Relaxed structures from a DFT study of interstitial H in C (Fd-3m)

They can include metastable forms and reference structures, such as a clean host or a free molecule. Learned potentials proposed many of the starting structures, and made any amorphous part.

A periodic cell (C128H, charge +1), relaxed in r2SCAN:
129
Lattice="7.1195 -7.1195 0 7.1195 0 7.1195 0 -7.1195 7.1195" pbc="T T T"
C 6.696 -5.794 1.344
C 4.914 -4.011 1.345
C 3.136 -2.233 1.343
C 1.357 -0.452 1.344
C 7.586 -8.464 2.232
C 5.805 -6.684 2.231
C 4.028 -4.905 2.231
C 2.245 -3.123 2.233
C 6.698 -7.573 3.12
C 4.92 -5.793 3.121
C 8.477 -5.793 3.121
C 3.138 -4.015 3.119
C 6.697 -4.017 3.121
C 1.357 -2.233 3.122
C 4.916 -2.236 3.12
C 3.135 -0.456 3.124
C 7.584 -10.239 4.014
C 5.805 -8.461 4.01
C 9.363 -8.464 4.013
C 4.03 -6.684 4.01
C 7.585 -6.683 4.009
C 2.252 -4.91 4.011
C 5.805 -4.904 4.013
C 4.026 -3.127 4.01
C 6.694 -9.348 4.903
C 4.919 -7.572 4.902
C 8.476 -7.571 4.9
C 3.14 -5.797 4.902
C 6.699 -5.793 4.9
C 10.253 -5.792 4.901
C 1.354 -4.017 4.896
C 4.917 -4.014 4.903
C 8.474 -4.015 4.901
C 3.138 -2.236 4.898
C 6.698 -2.238 4.901
C 4.916 -0.453 4.896
C 7.586 -12.005 5.814
C 5.799 -10.229 5.799
C 9.364 -10.245 5.787
C 4.024 -8.459 5.791
C 7.587 -8.463 5.789
C 11.145 -8.465 5.788
C 2.247 -6.681 5.794
C 5.806 -6.68 5.79
C 9.365 -6.683 5.79
C 4.026 -4.905 5.791
C 7.585 -4.904 5.793
C 5.806 -3.126 5.792
C 6.69 -11.119 6.696
C 8.476 -9.356 6.677
C 4.913 -9.344 6.687
C 3.136 -7.574 6.684
C 6.697 -7.572 6.676
C 10.259 -7.574 6.677
C 1.357 -5.796 6.688
C 4.916 -5.795 6.681
C 8.476 -5.797 6.681
C 12.022 -5.786 6.694
C 3.137 -4.015 6.678
C 6.696 -4.016 6.682
C 10.249 -4.01 6.686
C 4.917 -2.236 6.679
C 8.476 -2.234 6.683
C 6.698 -0.455 6.686
C 7.584 -13.803 7.575
C 5.801 -12.02 7.58
C 9.367 -12.022 7.571
C 4.022 -10.24 7.573
C 7.585 -10.243 7.572
C 11.145 -10.245 7.568
C 2.243 -8.463 7.574
C 5.807 -8.458 7.571
C 9.369 -8.469 7.561
C 12.924 -8.467 7.571
C 4.025 -6.683 7.573
C 7.586 -6.688 7.568
C 11.145 -6.684 7.571
C 5.804 -4.906 7.571
C 9.361 -4.904 7.571
C 7.584 -3.125 7.571
C 8.485 -7.581 8.448
C 8.477 -11.136 8.46
C 6.695 -9.361 8.453
C 10.259 -9.356 8.457
C 4.916 -7.574 8.464
C 12.039 -7.575 8.459
C 3.136 -5.794 8.461
C 6.699 -5.795 8.459
C 10.264 -5.793 8.452
C 4.918 -4.013 8.46
C 8.477 -4.013 8.462
C 6.699 -2.234 8.461
C 11.142 -12.02 9.348
C 9.365 -10.246 9.347
C 12.923 -10.24 9.35
C 7.593 -8.487 9.325
C 11.15 -8.467 9.347
C 5.81 -6.683 9.35
C 9.391 -6.694 9.327
C 7.585 -4.907 9.348
C 9.366 -13.803 9.353
C 7.585 -12.024 9.351
C 5.806 -10.246 9.351
C 4.023 -8.462 9.353
C 10.254 -11.131 10.239
C 8.479 -9.362 10.235
C 12.035 -9.352 10.241
C 6.708 -7.617 10.209
C 10.269 -7.578 10.236
C 4.906 -5.789 10.246
C 8.521 -5.805 10.205
C 6.694 -4.003 10.247
C 7.701 -6.8 11.025
C 11.14 -13.803 11.131
C 9.364 -12.021 11.13
C 12.866 -11.967 11.143
C 7.585 -10.247 11.129
C 11.131 -10.231 11.132
C 5.809 -8.471 11.13
C 9.374 -8.473 11.123
H 6.906 -5.944 11.075
C 12.006 -11.101 12.036
C 10.252 -9.349 12.024
C 8.49 -7.587 12.031
C 6.593 -5.695 12.151
C 12.905 -13.808 12.929
C 11.131 -12.016 12.916
C 9.36 -10.243 12.911
C 7.581 -8.467 12.913

A periodic cell (C280H, charge +1), relaxed in r2SCAN:
281
Lattice="0 -7.1195 10.6792 -7.1195 -10.6792 0 10.6792 0 -7.1195" pbc="T T T"
C 4.008 -10.239 -6.674
C 9.345 -1.337 -6.674
C 3.12 -9.352 -5.779
C 4.905 -7.571 -5.777
C 6.676 -5.782 -5.782
C 8.455 -4.003 -5.784
C 8.456 -0.447 -5.783
C 2.227 -10.239 -4.891
C 4.01 -8.459 -4.889
C 5.79 -6.674 -4.889
C 7.567 -4.893 -4.893
C 5.787 -3.113 -4.893
C 9.345 -3.115 -4.894
C 7.565 -1.335 -4.894
C 3.116 -11.126 -4.003
C 1.337 -9.348 -4.001
C 4.898 -9.346 -4.001
C 3.122 -7.57 -3.995
C 6.675 -7.561 -4.001
C 4.905 -5.785 -3.994
C 6.676 -4.003 -4.003
C 4.894 -2.224 -4.005
C 8.455 -2.225 -4.005
C 6.674 -0.444 -4.006
C 2.225 -12.015 -3.114
C 0.444 -10.234 -3.116
C 4.006 -10.236 -3.113
C 2.227 -8.456 -3.111
C 5.786 -8.454 -3.111
C 0.446 -6.673 -3.114
C 4.01 -6.675 -3.108
C 7.567 -6.673 -3.112
C 2.228 -4.894 -3.111
C 5.79 -4.893 -3.109
C 4.006 -3.113 -3.113
C 7.566 -3.114 -3.115
C 5.784 -1.334 -3.117
C 3.115 -12.904 -2.225
C -2.229 -11.122 -2.231
C 1.335 -11.122 -2.227
C 4.895 -11.124 -2.223
C -0.447 -9.34 -2.23
C 3.118 -9.344 -2.224
C 1.336 -7.56 -2.227
C 4.898 -7.564 -2.22
C -0.445 -5.781 -2.226
C 3.118 -5.784 -2.221
C 6.677 -5.784 -2.221
C 1.335 -4.004 -2.224
C 4.896 -4.003 -2.223
C 8.455 -4.004 -2.224
C 3.113 -2.224 -2.226
C 6.674 -2.224 -2.228
C 2.226 -13.794 -1.336
C 0.443 -12.011 -1.341
C 4.004 -12.015 -1.335
C -1.342 -10.228 -1.345
C 2.225 -10.232 -1.339
C 5.785 -10.234 -1.333
C -3.117 -8.451 -1.339
C 4.006 -8.454 -1.332
C 7.566 -8.454 -1.333
C 0.443 -8.445 -1.343
C -1.336 -6.67 -1.338
C 2.226 -6.672 -1.334
C 5.787 -6.674 -1.331
C 0.446 -4.893 -1.334
C 4.007 -4.893 -1.332
C 7.567 -4.893 -1.333
C 2.225 -3.115 -1.335
C 5.786 -3.113 -1.335
C 4.002 -1.333 -1.339
C -0.454 -11.115 -0.462
C -2.229 -9.338 -0.451
C 1.335 -9.327 -0.461
C 4.888 -2.224 -0.452
C 3.115 -14.683 -0.444
C 1.333 -12.902 -0.45
C 4.894 -12.903 -0.444
C -4.008 -11.124 -0.448
C 3.114 -11.122 -0.446
C 4.895 -9.344 -0.443
C -4.004 -7.563 -0.445
C -0.447 -7.556 -0.45
C 3.117 -7.562 -0.444
C 6.676 -7.564 -0.443
C -2.225 -5.782 -0.446
C 1.336 -5.782 -0.445
C 4.896 -5.783 -0.443
C 8.455 -5.785 -0.443
C -0.445 -4.004 -0.445
C 3.115 -4.004 -0.445
C 6.675 -4.004 -0.443
C 1.334 -2.225 -0.445
C 0.451 -13.792 0.444
C 4.003 -13.793 0.446
C -1.353 -12.003 0.426
C 2.216 -12.012 0.438
C 5.785 -12.014 0.445
C -3.121 -10.23 0.438
C 0.429 -10.198 0.409
C 4.005 -10.235 0.446
C -4.89 -8.457 0.445
C 5.786 -8.455 0.447
C -1.342 -8.442 0.438
C 2.225 -8.449 0.443
C -3.116 -6.671 0.444
C 0.445 -6.67 0.443
C 4.006 -6.673 0.447
C 7.566 -6.675 0.447
C -1.335 -4.893 0.445
C 2.226 -4.893 0.445
C 5.787 -4.894 0.447
C 9.347 -4.896 0.446
C 0.445 -3.115 0.445
C 4.004 -3.114 0.445
C 2.224 -1.336 0.444
C 1.336 -14.69 1.34
C -4.007 -12.903 1.334
C -0.464 -12.908 1.315
C 3.114 -12.901 1.342
C -5.784 -11.126 1.336
C -2.239 -11.116 1.328
C 1.316 -11.074 1.278
C 4.896 -11.125 1.336
C -4.005 -9.343 1.335
C -0.456 -9.325 1.324
C 3.116 -9.343 1.334
C 6.675 -9.345 1.336
C -2.228 -7.557 1.334
C 1.334 -7.56 1.333
C 4.895 -7.564 1.336
C 8.455 -7.565 1.336
C -0.445 -5.782 1.334
C 3.115 -5.783 1.335
C 6.675 -5.786 1.336
C 10.236 -5.789 1.335
C 1.335 -4.004 1.335
C 4.895 -4.004 1.335
C -0.444 -2.225 1.336
C 0.3 -11.886 2.094
C 4.016 -15.585 2.225
C -1.337 -13.793 2.228
C 2.254 -13.829 2.233
C -6.673 -12.015 2.226
C -3.119 -12.012 2.223
C 4.009 -12.017 2.228
C -4.895 -10.234 2.225
C -1.362 -10.207 2.213
C 2.217 -10.227 2.221
C 5.785 -10.235 2.226
C 4.005 -8.454 2.226
C 7.565 -8.455 2.226
C -3.119 -8.447 2.224
C 0.442 -8.448 2.221
C -1.335 -6.671 2.225
C 2.225 -6.673 2.224
C 5.785 -6.675 2.226
C 9.347 -6.678 2.226
C 0.445 -4.893 2.225
C 4.005 -4.894 2.225
C 7.566 -4.899 2.227
C 2.225 -3.115 2.225
H 1.26 -12.068 2.691
C 1.337 -16.469 3.118
C -0.444 -14.688 3.114
C 3.141 -14.71 3.127
C -5.784 -12.904 3.115
C -2.229 -12.902 3.113
C 4.9 -12.907 3.119
C -4.007 -11.123 3.115
C -0.482 -11.093 3.105
C 3.121 -11.131 3.118
C 6.676 -11.123 3.115
C -2.236 -9.332 3.115
C 1.332 -9.34 3.112
C 4.895 -9.344 3.115
C 8.455 -9.344 3.115
C -0.446 -7.561 3.114
C 3.114 -7.563 3.114
C 6.675 -7.565 3.115
C -2.224 -5.782 3.116
C 1.335 -5.783 3.114
C 4.895 -5.784 3.115
C -0.445 -4.004 3.115
C 3.114 -4.004 3.115
C 1.461 -13.051 3.244
C -1.335 -15.575 4.006
C 2.233 -15.588 4.012
C -3.116 -13.793 4.005
C 0.442 -13.813 4.026
C 4.023 -13.804 4.016
C -4.895 -12.014 4.005
C -1.341 -12.013 4
C 5.788 -12.013 4.007
C -3.118 -10.232 4.005
C 0.447 -10.235 3.997
C 4.006 -10.233 4.007
C 7.566 -10.234 4.005
C -1.335 -8.451 4.005
C 2.224 -8.453 4.004
C 5.785 -8.454 4.005
C 0.445 -6.673 4.004
C 4.005 -6.674 4.004
C 7.565 -6.677 4.006
C -1.334 -4.894 4.005
C 2.224 -4.894 4.004
C 0.446 -3.115 4.005
C 2.277 -12.033 4.063
C -0.444 -16.466 4.896
C -2.225 -14.682 4.894
C 1.346 -14.702 4.914
C -4.006 -12.904 4.895
C -0.443 -12.898 4.896
C 3.151 -12.919 4.931
C -2.227 -11.122 4.894
C 1.337 -11.133 4.901
C 4.9 -11.123 4.898
C -4.005 -9.343 4.897
C -0.444 -9.346 4.894
C 3.114 -9.345 4.894
C 6.676 -9.343 4.894
C -2.224 -7.563 4.897
C 1.334 -7.564 4.894
C 4.894 -7.564 4.894
C -0.444 -5.783 4.895
C 3.114 -5.784 4.893
C 1.334 -4.004 4.895
C -3.115 -15.573 5.783
C 0.446 -15.581 5.792
C -4.896 -13.794 5.785
C -1.335 -13.793 5.783
C 2.235 -13.802 5.802
C -3.116 -12.014 5.784
C 0.446 -12.016 5.789
C 4.023 -12.014 5.802
C -1.334 -10.235 5.784
C 2.227 -10.235 5.786
C 0.446 -8.455 5.783
C 4.004 -8.455 5.783
C -1.333 -6.673 5.786
C 2.225 -6.674 5.783
C 5.784 -6.675 5.784
C 0.446 -4.894 5.785
C -2.226 -16.462 6.672
C -4.005 -14.683 6.673
C -0.444 -14.682 6.674
C -2.225 -12.902 6.673
C 1.338 -12.905 6.68
C -4.004 -11.123 6.675
C -0.445 -11.123 6.676
C 3.118 -11.124 6.68
C -2.224 -9.344 6.675
C 1.335 -9.345 6.675
C -0.445 -7.566 6.674
C 3.114 -7.564 6.672
C 1.335 -5.785 6.674
C -3.117 -17.352 7.561
C -4.895 -15.573 7.562
C -1.336 -15.571 7.561
C -3.115 -13.793 7.563
C -1.335 -12.013 7.564
C -3.114 -10.234 7.565
C 0.446 -10.234 7.565
C -1.334 -8.455 7.565
C 2.225 -8.455 7.563
C 0.446 -6.676 7.563
C -4.006 -16.463 8.451
C -5.783 -14.684 8.455
C -2.225 -14.681 8.452
C -4.004 -12.903 8.454
C -2.225 -11.123 8.454
C -0.445 -9.345 8.454
C 1.334 -7.566 8.453
C -4.894 -17.356 9.341
C -4.892 -13.794 9.344
C -3.114 -12.013 9.344
C -1.334 -10.234 9.345
C 0.446 -8.456 9.344
C -5.779 -16.469 10.235
C -0.443 -7.567 10.235

A periodic cell (C280H, charge -1), relaxed in r2SCAN:
281
Lattice="0 -7.1195 10.6792 -7.1195 -10.6792 0 10.6792 0 -7.1195" pbc="T T T"
C 9.365 -1.326 -6.679
H 3.559 -9.789 -6.229
C 4.874 -7.573 -5.78
C 6.67 -5.787 -5.784
C 8.456 -4.003 -5.785
C 8.467 -0.425 -5.782
C 2.891 -9.118 -5.56
C 5.775 -6.679 -4.896
C 7.564 -4.895 -4.896
C 5.789 -3.114 -4.897
C 9.348 -3.111 -4.898
C 7.573 -1.326 -4.897
C 2.175 -10.183 -4.844
C 3.953 -8.403 -4.843
C 3.111 -11.104 -4.014
C 1.291 -9.338 -3.959
C 4.873 -9.34 -4.014
C 6.667 -7.566 -4.007
C 3.109 -7.519 -3.959
C 4.892 -5.78 -3.998
C 6.678 -4.003 -4.005
C 4.899 -2.226 -4.007
C 8.459 -2.219 -4.008
C 6.675 -0.442 -4.001
C 2.227 -12.005 -3.119
C 0.42 -10.227 -3.088
C 3.998 -10.228 -3.117
C 5.774 -8.454 -3.119
C 2.21 -8.44 -3.09
C 0.438 -6.669 -3.109
C 7.562 -6.676 -3.117
C 3.998 -6.647 -3.087
C 2.223 -4.89 -3.111
C 5.788 -4.893 -3.115
C 4.01 -3.117 -3.117
C 7.57 -3.113 -3.117
C 5.789 -1.337 -3.118
C 3.114 -12.9 -2.228
C -2.217 -11.128 -2.23
C 1.33 -11.12 -2.22
C 4.889 -11.12 -2.228
C -0.46 -9.343 -2.209
C 3.108 -9.337 -2.217
C 1.327 -7.557 -2.211
C 4.891 -7.558 -2.219
C -0.45 -5.783 -2.223
C 3.115 -5.77 -2.208
C 6.676 -5.785 -2.224
C 1.336 -4.009 -2.229
C 4.9 -4.004 -2.224
C 8.457 -4.004 -2.226
C 3.122 -2.231 -2.231
C 6.68 -2.225 -2.226
C 2.228 -13.794 -1.335
C 0.448 -12.015 -1.332
C 4.003 -12.012 -1.336
C -1.34 -10.234 -1.328
C 2.222 -10.232 -1.33
C 5.78 -10.232 -1.336
C -3.115 -8.458 -1.339
C 0.437 -8.45 -1.325
C 4.002 -8.451 -1.33
C 7.561 -8.454 -1.337
C -1.339 -6.673 -1.333
C 2.222 -6.668 -1.325
C 5.787 -6.675 -1.331
C 0.444 -4.895 -1.335
C 4.008 -4.89 -1.326
C 7.569 -4.897 -1.335
C 2.232 -3.126 -1.34
C 5.793 -3.117 -1.335
C 4.018 -1.343 -1.342
C -3.983 -11.139 -0.459
C 1.349 -2.247 -0.459
C 3.116 -14.686 -0.444
C 1.337 -12.906 -0.442
C 4.892 -12.904 -0.445
C -0.445 -11.125 -0.442
C 3.113 -11.124 -0.443
C -2.229 -9.346 -0.442
C 1.332 -9.342 -0.44
C 4.893 -9.342 -0.443
C -4.013 -7.573 -0.443
C -0.45 -7.562 -0.44
C 3.114 -7.561 -0.44
C 6.677 -7.564 -0.443
C -2.23 -5.786 -0.443
C 1.334 -5.783 -0.44
C 4.9 -5.785 -0.441
C 8.459 -5.787 -0.444
C -0.445 -4.007 -0.447
C 3.123 -4.008 -0.443
C 6.681 -4.008 -0.444
C 4.906 -2.231 -0.447
C -6.45 -10.46 0.22
C 0.45 -13.798 0.448
C 4.005 -13.798 0.448
C -1.331 -12.017 0.446
C 2.226 -12.016 0.448
C 5.781 -12.014 0.445
C -3.113 -10.24 0.442
C 0.444 -10.234 0.448
C 4.004 -10.234 0.447
C -4.907 -8.475 0.442
C -1.339 -8.454 0.447
C 2.224 -8.453 0.448
C 5.787 -8.454 0.447
C -3.121 -6.679 0.445
C 0.442 -6.673 0.448
C 4.008 -6.675 0.449
C 7.573 -6.678 0.448
C -1.336 -4.895 0.444
C 2.227 -4.896 0.447
C 5.795 -4.901 0.449
C 9.35 -4.899 0.448
C 0.451 -3.121 0.439
C 4.023 -3.129 0.447
C 2.27 -1.381 0.439
C 1.34 -14.688 1.341
C -3.977 -12.931 1.329
C -0.442 -12.906 1.336
C 3.114 -12.908 1.339
C -5.735 -11.175 1.284
C -2.224 -11.127 1.334
C 1.334 -11.123 1.336
C 4.894 -11.125 1.337
C -4.011 -9.35 1.33
C -0.448 -9.344 1.336
C 3.115 -9.344 1.336
C 6.677 -9.343 1.337
C -2.23 -7.566 1.335
C 1.334 -7.563 1.337
C 4.898 -7.564 1.337
C 8.465 -7.564 1.339
C -0.447 -5.784 1.336
C 3.117 -5.785 1.337
C 6.684 -5.787 1.34
C 10.241 -5.791 1.337
C 1.337 -4.006 1.334
C 4.905 -4.013 1.334
C -0.439 -2.221 1.329
C 4.008 -15.594 2.234
C -1.333 -13.796 2.225
C 2.227 -13.799 2.233
C -6.671 -12.004 2.205
C -3.113 -12.019 2.221
C 0.445 -12.013 2.225
C 4.004 -12.016 2.227
C -4.907 -10.238 2.205
C -1.338 -10.234 2.224
C 2.225 -10.234 2.225
C 5.786 -10.234 2.226
C -3.122 -8.457 2.222
C 0.444 -8.454 2.225
C 4.007 -8.454 2.226
C 7.572 -8.453 2.226
C -1.338 -6.675 2.224
C 2.226 -6.675 2.225
C 5.79 -6.675 2.227
C 9.366 -6.679 2.234
C 0.445 -4.895 2.224
C 4.009 -4.897 2.226
C 7.573 -4.897 2.234
C 2.231 -3.119 2.222
C 1.347 -16.46 3.134
C -0.447 -14.679 3.118
C 3.112 -14.694 3.135
C -5.786 -12.899 3.106
C -2.227 -12.902 3.114
C 1.329 -12.9 3.117
C 4.891 -12.907 3.118
C -4.013 -11.122 3.106
C -0.449 -11.122 3.114
C 3.114 -11.124 3.115
C 6.675 -11.124 3.116
C -2.23 -9.344 3.112
C 1.334 -9.344 3.114
C 4.898 -9.343 3.115
C 8.463 -9.34 3.116
C -0.447 -7.564 3.114
C 3.116 -7.564 3.114
C 6.681 -7.562 3.117
C -2.226 -5.785 3.114
C 1.335 -5.785 3.114
C 4.897 -5.785 3.115
C -0.444 -4.003 3.112
C 3.115 -4.006 3.114
C -1.336 -15.571 4.006
C -3.118 -13.792 4.003
C 0.417 -13.767 4.011
C 3.998 -13.797 4.011
C -4.9 -12.01 3.999
C -1.346 -12.005 4.005
C 2.222 -12.012 4.005
C 5.783 -12.016 4.005
C -3.124 -10.231 4
C 0.443 -10.233 4.003
C 4.007 -10.235 4.003
C 7.569 -10.231 4.003
C -1.338 -8.455 4.002
C 2.226 -8.455 4.003
C 5.79 -8.453 4.004
C 0.445 -6.675 4.003
C 4.007 -6.675 4.003
C 7.571 -6.669 4.009
C -1.334 -4.894 4.003
C 2.225 -4.895 4.004
C 0.446 -3.111 4
C 2.175 -15.523 4.056
C -0.447 -16.458 4.897
C -2.229 -14.681 4.894
C 1.29 -14.638 4.9
C -4.01 -12.9 4.891
C -0.464 -12.89 4.892
C 3.109 -12.898 4.9
C -2.236 -11.118 4.891
C 1.332 -11.123 4.892
C 4.896 -11.123 4.895
C -4.013 -9.341 4.891
C -0.448 -9.344 4.891
C 3.117 -9.346 4.891
C 6.681 -9.34 4.895
C -2.227 -7.564 4.893
C 1.336 -7.566 4.891
C 4.899 -7.565 4.892
C -0.444 -5.785 4.893
C 3.116 -5.785 4.892
C 1.334 -4.003 4.892
C -3.115 -15.573 5.782
C 0.423 -15.559 5.798
C -4.897 -13.792 5.782
C -1.346 -13.788 5.787
C 2.211 -13.771 5.798
C -3.121 -12.011 5.783
C 0.437 -12.011 5.782
C 4.004 -12.012 5.786
C -1.34 -10.234 5.78
C 2.226 -10.236 5.78
C 0.446 -8.457 5.779
C 4.01 -8.456 5.779
C -1.333 -6.677 5.782
C 2.228 -6.677 5.78
C 5.789 -6.672 5.781
C 0.446 -4.895 5.782
C -2.219 -16.464 6.667
C -4.007 -14.683 6.671
C -0.458 -14.676 6.681
C -2.233 -12.902 6.675
C 1.327 -12.893 6.68
C -4.009 -11.122 6.674
C -0.449 -11.128 6.666
C 3.116 -11.123 6.674
C 1.338 -9.35 6.664
C -2.228 -9.344 6.671
C -0.442 -7.568 6.67
C 3.122 -7.568 6.664
C 1.338 -5.787 6.67
C -3.099 -17.355 7.548
C 0.444 -10.249 7.547
C 2.233 -8.462 7.55
C -4.89 -15.578 7.559
C -1.342 -15.57 7.569
C -3.121 -13.794 7.565
C -1.34 -12.014 7.563
C -3.116 -10.234 7.564
C -1.331 -8.46 7.558
C 0.452 -6.681 7.557
C -3.979 -16.471 8.427
C -0.438 -9.371 8.426
C 1.349 -7.579 8.43
C -5.787 -14.693 8.458
C -2.23 -14.682 8.457
C -4.01 -12.906 8.456
C -2.228 -11.126 8.454
C -4.85 -17.36 9.298
C -4.899 -13.8 9.347
C -3.118 -12.016 9.345
C -1.333 -10.239 9.338
C 0.451 -8.5 9.298
C -5.735 -16.515 10.183
C -0.393 -7.616 10.183
